Trigonal Ti2Pt2GeSn from first principles

This crystal was derived from Ti2Pt2GeSi (R3m; itself made from TiPtGe by substitution) by replacing Si by Sn.

How was it computed?
Our DFT code relaxed the cell in r2SCAN, with our DFT code's soft PAW datasets, plane waves to 500 eV, Gaussian smearing of 0.02 eV. That geometry also served for the hybrid HSE06 (VASP). A copy was also relaxed with PBEsol (VASP).

Computing times, on virtual CPUs of a shared AMD EPYC server
Method | k-points | One run
r2SCAN (our DFT code) | 7×7×7 | 47 s on 1 CPU
PBEsol (VASP) | 7×7×7 | not given
rSCAN (VASP) | 7×7×7 | not given
HSE06 (VASP) | 4×4×4 | not given
B3LYP (our DFT code) | 4×4×4 | 67 s on 1 CPU
RPA@r2SCAN (VASP) | n/a | not given
One run is the wall time to compute the 6-atom cell from scratch, at fixed geometry with those k-points, plus any analysis of its bands, orbitals and charges, which differs between methods. The RPA's time for a cell covers about twenty starts of its program, on the primitive cell and several k-meshes, which count as one run.

Spin-orbit coupling is left out of the properties listed below, though the crystal holds Pt.

Where are the atoms?
The crystal is trigonal (R3m). Its primitive cell in POSCAR format:
Ti2Pt2GeSn
1.0
2.143 3.7118 0
-2.143 3.7118 0
0 -2.4746 7.0363
Sn Ti Ge Pt
1 2 1 2
Direct
0.2494 0.2494 0.7481
0.0023 0.0023 0.0069
0.4974 0.4974 0.4921
0.75 0.75 0.2499
0.1224 0.1224 0.3673
0.6286 0.6286 0.8858

What is known of its stability?
At 0 K, r2SCAN finds no imaginary vibration at the zone centre. The RPA's numerical error is about 5 meV per atom in a crystal with a clear gap and 15 in one without, or at times three times that, so it doesn't resolve smaller differences. In RPA@r2SCAN (VASP), at the r2SCAN geometry, this crystal's formation energy from the elements is −0.872 eV/atom.

What does the calculation predict?
Property | Method and value
Band gap (eV) | r2SCAN gives 0.98, HSE06 gives 1.38, PBEsol gives 0.80
Formation energy (eV/atom) | r2SCAN gives −0.944, PBEsol gives −0.863
Volume per atom (Å³) | r2SCAN gives 18.66, PBEsol gives 18.37
Mean static permittivity | r2SCAN gives 23.5
Bulk modulus (GPa) | PBEsol gives 159
Harmonic-mean electron mass (m_e) | r2SCAN gives 0.611, PBEsol gives 0.573

In r2SCAN the gap is indirect; the valence edge is mainly Ti d; the conduction edge is mainly Ti d. The hybrid B3LYP in our DFT code disagrees on the band gap, giving 1.87 eV.